Tetragonal CdSbGaS4 from first principles

CdSbGaS4 was built from CdBiGaS4 (I-4; itself made from MnGa2S4 by substitution) by replacing Bi by Sb.

PBEsol: plane-wave DFT (VASP), gave the structure
HSE06@PBE: hybrid DFT (GPAW), at the PBEsol geometry
PET-OMAD-S: machine-learned potential, relaxed for itself

Computing times, on virtual CPUs of a shared server
Method | k-points | One run
PBEsol (VASP) | 5×5×5 | not given
mBJ (VASP) | 5×5×5 | not given
HSE06@PBE (GPAW) | 3×3×3 | 92 s on 2 CPUs
PET-OMAD-S | n/a | under 1 s on 1 CPU
One run is the wall time to compute the 7-atom cell from scratch, at fixed geometry with those k-points, plus any analysis of its bands, orbitals and charges, which differs between methods.

A machine-learned potential finds that this structure, once disturbed, distorts and gains at least 9 meV per atom. The HSE06@PBE k-mesh misses a band edge, which was reached by a step of 0.41 eV along the PBEsol bands. The formation energy's elemental references include the S8 molecule. In PBEsol, the valence edge lies off the points of symmetry and was only roughly located, which at times puts the hole mass 10% or more off.

The crystal is tetragonal (I-4). Its primitive cell in extended XYZ format, in Å:
7
Lattice="-2.7437 -2.7437 5.7011 2.7437 2.7437 5.7011 -2.7437 2.7437 -5.7011" pbc="T T T"
S -1.06 1.283 1.442
S -4.205 1.06 -1.442
S 1.461 1.683 4.259
S -1.683 1.461 7.143
Ga 0 2.744 2.851
Cd -2.744 0 2.851
Sb 0 0 5.701

Cd has 4 S at 2.54 Å; Ga has 4 S at 2.29 Å; Sb has 4 S at 2.65 Å.

At 0 K, PET-OMAD-S finds it unstable against strain.

Property | Method and value
Band gap (eV) | PBEsol gives 0.77, HSE06@PBE gives 1.32
Formation energy (eV/atom) | PBEsol gives −0.379, PET-OMAD-S gives −0.384
Volume per atom (Å³) | PBEsol gives 24.52, PET-OMAD-S gives 24.71
Harmonic-mean electron mass (m_e) | PBEsol gives 0.495
Harmonic-mean hole mass (m_e) | PBEsol gives 0.80

In PBEsol the gap is indirect; the valence edge is mainly S p; the conduction edge is mainly Sb p and S p.